Relaxed structures: CeO

One point defect at a time was put into CeO: O vacancy; Ce vacancy; H interstitial. The perfect cell has 32 atoms. Its lattice was held, and the atoms relaxed.

CeO (Fm-3m), relaxed in r2SCAN:
{"group": "Fm-3m", "cell": {"a": 4.968}, "sites": [["Ce", "4a", 0, 0, 0], ["O", "4b", 0, 0, 0.5]]}

A neutral O vacancy in CeO (Fm-3m), 32-atom cell, relaxed in r2SCAN:
{"group": "Im-3m", "cell": {"a": 9.937}, "sites": [["Ce", "8c", 0.25, 0.25, 0.25], ["Ce", "12d", 0, 0.25, 0.5], ["Ce", "12e", 0, 0, 0.2525], ["O", "6b", 0, 0, 0.5], ["O", "24h", 0, 0.2506, 0.2506]]}

A neutral O vacancy in CeO (Fm-3m), 32-atom cell, relaxed in PBEsol:
{"group": "Im-3m", "cell": {"a": 9.834}, "sites": [["Ce", "8c", 0.25, 0.25, 0.25], ["Ce", "12d", 0, 0.25, 0.5], ["Ce", "12e", 0, 0, 0.2524], ["O", "6b", 0, 0, 0.5], ["O", "24h", 0, 0.2503, 0.2503]]}

A neutral Ce vacancy in CeO (Fm-3m), 32-atom cell, relaxed in r2SCAN:
{"group": "Im-3m", "cell": {"a": 9.937}, "sites": [["Ce", "6b", 0, 0, 0.5], ["Ce", "24h", 0, 0.2482, 0.2482], ["O", "8c", 0.25, 0.25, 0.25], ["O", "12d", 0, 0.25, 0.5], ["O", "12e", 0, 0, 0.2551]]}

A neutral Ce vacancy in CeO (Fm-3m), 32-atom cell, relaxed in PBEsol:
{"group": "Im-3m", "cell": {"a": 9.834}, "sites": [["Ce", "6b", 0, 0, 0.5], ["Ce", "24h", 0, 0.2481, 0.2481], ["O", "8c", 0.25, 0.25, 0.25], ["O", "12d", 0, 0.25, 0.5], ["O", "12e", 0, 0, 0.2546]]}

A neutral H interstitial in CeO (Fm-3m), 32-atom cell, relaxed in r2SCAN:
{"group": "I-43m", "cell": {"a": 9.937}, "sites": [["Ce", "8c", 0.1255, 0.1255, 0.8745], ["Ce", "24g", 0.1233, 0.3748, 0.6252], ["H", "2a", 0, 0, 0], ["O", "8c", 0.1318, 0.1318, 0.1318], ["O", "24g", 0.1247, 0.1247, 0.627]]}

A neutral H interstitial in CeO (Fm-3m), 32-atom cell, relaxed in PBEsol:
{"group": "I-43m", "cell": {"a": 9.834}, "sites": [["Ce", "8c", 0.1256, 0.1256, 0.8744], ["Ce", "24g", 0.1237, 0.3747, 0.6253], ["H", "2a", 0, 0, 0], ["O", "8c", 0.1308, 0.1308, 0.1308], ["O", "24g", 0.1245, 0.1245, 0.6263]]}
